Relaxed structures: CdZn3S4

Biaxial strain was applied to CdZn3S4 in the (100) plane. Positive strain is tensile. Indices refer to the conventional cell of the ordered crystal (Pm). The atoms and the rest of the lattice relaxed, so that the only stress is the imposed one.

CdZn3S4 (Pm), relaxed in PBEsol (VASP):
{"group": "Pm", "cell": {"a": 6.345, "b": 3.852, "c": 6.723, "beta": 90.1}, "sites": [["Cd", "1a", 0.496, 0, 0.6632], ["S", "1a", 0.1013, 0, 0.6644], ["S", "1a", 0.6326, 0, 0.3158], ["S", "1b", 0.1307, 0.5, 0.1679], ["S", "1b", 0.638, 0.5, 0.8535], ["Zn", "1a", 0.0004, 0, 0.3276], ["Zn", "1b", 0.0019, 0.5, 0.8394], ["Zn", "1b", 0.4991, 0.5, 0.1682]]}

CdZn3S4 (Pm), -0.8% biaxial strain in the (100) plane, relaxed in PBEsol (VASP):
{"group": "Pm", "cell": {"a": 6.382, "b": 3.821, "c": 6.669, "beta": 90.11}, "sites": [["Cd", "1a", 0.4935, 0, 0.6631], ["S", "1a", 0.1022, 0, 0.6643], ["S", "1a", 0.6341, 0, 0.316], ["S", "1b", 0.1323, 0.5, 0.168], ["S", "1b", 0.6395, 0.5, 0.8533], ["Zn", "1a", 0.9994, 0, 0.3273], ["Zn", "1b", 0.0007, 0.5, 0.8397], ["Zn", "1b", 0.4983, 0.5, 0.1682]]}

CdZn3S4 (Pm), -1.6% biaxial strain in the (100) plane, relaxed in PBEsol (VASP):
{"group": "Pm", "cell": {"a": 6.418, "b": 3.79, "c": 6.615, "beta": 90.12}, "sites": [["Cd", "1a", 0.4909, 0, 0.6631], ["S", "1a", 0.103, 0, 0.6643], ["S", "1a", 0.6357, 0, 0.3163], ["S", "1b", 0.1339, 0.5, 0.168], ["S", "1b", 0.641, 0.5, 0.853], ["Zn", "1a", 0.9983, 0, 0.327], ["Zn", "1b", 0.4976, 0.5, 0.1682], ["Zn", "1b", 0.9995, 0.5, 0.8401]]}

CdZn3S4 (Pm), -2.4% biaxial strain in the (100) plane, relaxed in PBEsol (VASP):
{"group": "Pm", "cell": {"a": 6.455, "b": 3.759, "c": 6.561, "beta": 90.13}, "sites": [["Cd", "1a", 0.4882, 0, 0.6632], ["S", "1a", 0.1038, 0, 0.6643], ["S", "1a", 0.6373, 0, 0.3166], ["S", "1b", 0.1357, 0.5, 0.168], ["S", "1b", 0.6426, 0.5, 0.8527], ["Zn", "1a", 0.9972, 0, 0.3265], ["Zn", "1b", 0.4971, 0.5, 0.1682], ["Zn", "1b", 0.9981, 0.5, 0.8405]]}

CdZn3S4 (Pm), -2.4% biaxial strain in the (100) plane, other dimensions held, relaxed in PBEsol (VASP):
{"group": "Pm", "cell": {"a": 6.345, "b": 3.759, "c": 6.561, "beta": 90.1}, "sites": [["Cd", "1a", 0.4906, 0, 0.6628], ["S", "1a", 0.1022, 0, 0.664], ["S", "1a", 0.6359, 0, 0.316], ["S", "1b", 0.134, 0.5, 0.1682], ["S", "1b", 0.6412, 0.5, 0.8533], ["Zn", "1a", 0.9984, 0, 0.3267], ["Zn", "1b", 0.0004, 0.5, 0.8404], ["Zn", "1b", 0.4973, 0.5, 0.1686]]}
